Computed properties of LiAgSO4 (I-4)

The starting structure is a calculated one from the Alexandria database (agm005056090).

The geometry is from r2SCAN (VASP, 520 eV cutoff) under symmetry constraints. Values from the hybrid HSE06 (VASP) follow a separate relaxation.

Computing times, on virtual CPUs of a shared AMD EPYC server
Method | k-points | One run
r2SCAN (VASP) | 7×7×7 | 5.8 min on 1 CPU
r2SCAN+D3(BJ) (VASP) | 7×7×7 | 8.9 min on 1 CPU
TASK (VASP) | 7×7×7 | 5.4 min on 1 CPU
HSE06 (VASP) | 3×3×3 | 7.3 min on 1 CPU
revM06 (VASP) | 4×4×4 | 4.6 min on 8 CPUs
One run is the wall time to compute the 7-atom cell from scratch, at fixed geometry with those k-points, plus any analysis of its bands, orbitals and charges, which differs between methods. Semilocal runs correct the energies, forces and stresses of HSE06 (VASP) for a coarse k-mesh, and a single run's time leaves them out.

The formation energy's elemental references include the S8 molecule. The HSE06 k-mesh is coarse, which can put its gap about 0.05 eV off.

The crystal is tetragonal (I-4). Its primitive cell in POSCAR format:
LiAgSO4
1.0
-2.5423 2.5423 3.7407
2.5423 -2.5423 3.7407
2.5423 2.5423 -3.7407
Li O S Ag
1 4 1 1
Direct
0 0 0
0.0095 0.4352 0.1697
0.5648 0.7345 0.5742
0.2655 0.8397 0.8303
0.1603 0.9905 0.4258
0.25 0.75 0.5
0.5 0.5 0

At 0 K, PBEsol in the program VASP finds no imaginary vibration at the zone centre.

Property | Method and value
Band gap (eV) | r2SCAN gives 3.24, HSE06 gives 4.71
Formation energy (eV/atom) | r2SCAN gives −1.543, HSE06 gives −1.534
Volume per atom (Å³) | r2SCAN gives 13.82, HSE06 gives 14.14

In r2SCAN the gap is indirect; the valence edge is mainly Ag d and O p; the conduction edge is mainly Ag s and O s. revM06 typically makes a semiconductor's gap 1.3 eV too wide. The hybrid revM06 in the program VASP disagrees on the band gap, giving 6.61 eV.